Relaxed structures: Pb2CdSnTe4

The Cd and Pb atoms of Pb2CdSnTe4 were arranged in different patterns on the sites that they share. All patterns used one cell of 16 atoms with 6 of these sites, and the atoms and the lattice relaxed.

Pb2CdSnTe4 (P4mm), P4mm order with 29% unlike pairs, relaxed in r2SCAN (VASP):
{"group": "P4mm", "cell": {"a": 4.538, "c": 12.686}, "sites": [["Cd", "1b", 0.5, 0.5, 0.2497], ["Pb", "1a", 0, 0, 0.4973], ["Pb", "1b", 0.5, 0.5, 0.7518], ["Sn", "1a", 0, 0, 0.0075], ["Te", "1a", 0, 0, 0.2458], ["Te", "1a", 0, 0, 0.7523], ["Te", "1b", 0.5, 0.5, 0.01], ["Te", "1b", 0.5, 0.5, 0.4856]]}

Pb2CdSnTe4 (P4mm), P4mm order with 29% unlike pairs, relaxed in PBEsol (VASP):
{"group": "P4mm", "cell": {"a": 4.471, "c": 12.524}, "sites": [["Cd", "1b", 0.5, 0.5, 0.2489], ["Pb", "1a", 0, 0, 0.4977], ["Pb", "1b", 0.5, 0.5, 0.7497], ["Sn", "1a", 0, 0, 0.0057], ["Te", "1a", 0, 0, 0.2471], ["Te", "1a", 0, 0, 0.7544], ["Te", "1b", 0.5, 0.5, 0.0088], ["Te", "1b", 0.5, 0.5, 0.4877]]}

Pb2CdSnTe4 (Imm2), relaxed in PBEsol (VASP):
{"group": "Imm2", "cell": {"a": 6.32, "b": 6.326, "c": 25.042}, "sites": [["Cd", "2a", 0, 0, 0.625], ["Cd", "2b", 0, 0.5, 0.2494], ["Pb", "2a", 0, 0, 0.126], ["Pb", "2a", 0, 0, 0.3769], ["Pb", "2a", 0, 0, 0.8715], ["Pb", "2b", 0, 0.5, 0.7492], ["Sn", "2b", 0, 0.5, 0.0033], ["Sn", "2b", 0, 0.5, 0.4997], ["Te", "2a", 0, 0, 0.2516], ["Te", "2a", 0, 0, 0.5065], ["Te", "2a", 0, 0, 0.7427], ["Te", "2a", 0, 0, 0.9978], ["Te", "2b", 0, 0.5, 0.1297], ["Te", "2b", 0, 0.5, 0.3694], ["Te", "2b", 0, 0.5, 0.6218], ["Te", "2b", 0, 0.5, 0.8793]]}

Pb2CdSnTe4 (P4/mmm), P4mm order with 57% unlike pairs, relaxed in r2SCAN (VASP):
{"group": "P4/mmm", "cell": {"a": 4.527, "c": 12.745}, "sites": [["Cd", "1d", 0.5, 0.5, 0.5], ["Pb", "2g", 0, 0, 0.2534], ["Sn", "1c", 0.5, 0.5, 0], ["Te", "1a", 0, 0, 0], ["Te", "1b", 0, 0, 0.5], ["Te", "2h", 0.5, 0.5, 0.2565]]}

Pb2CdSnTe4 (P4/mmm), P4mm order with 57% unlike pairs, relaxed in PBEsol (VASP):
{"group": "P4/mmm", "cell": {"a": 4.459, "c": 12.595}, "sites": [["Cd", "1b", 0, 0, 0.5], ["Pb", "2h", 0.5, 0.5, 0.2531], ["Sn", "1a", 0, 0, 0], ["Te", "1c", 0.5, 0.5, 0], ["Te", "1d", 0.5, 0.5, 0.5], ["Te", "2g", 0, 0, 0.2545]]}

Pb2CdSnTe4 (I4/mmm), unstable to distortion according to a learned potential, relaxed in PBEsol (VASP):
{"group": "I4/mmm", "cell": {"a": 6.315, "c": 25.087}, "sites": [["Cd", "4e", 0, 0, 0.1222], ["Pb", "4c", 0, 0.5, 0], ["Pb", "4e", 0, 0, 0.3725], ["Sn", "4d", 0, 0.5, 0.25], ["Te", "2a", 0, 0, 0], ["Te", "2b", 0, 0, 0.5], ["Te", "4e", 0, 0, 0.242], ["Te", "8g", 0, 0.5, 0.1263]]}
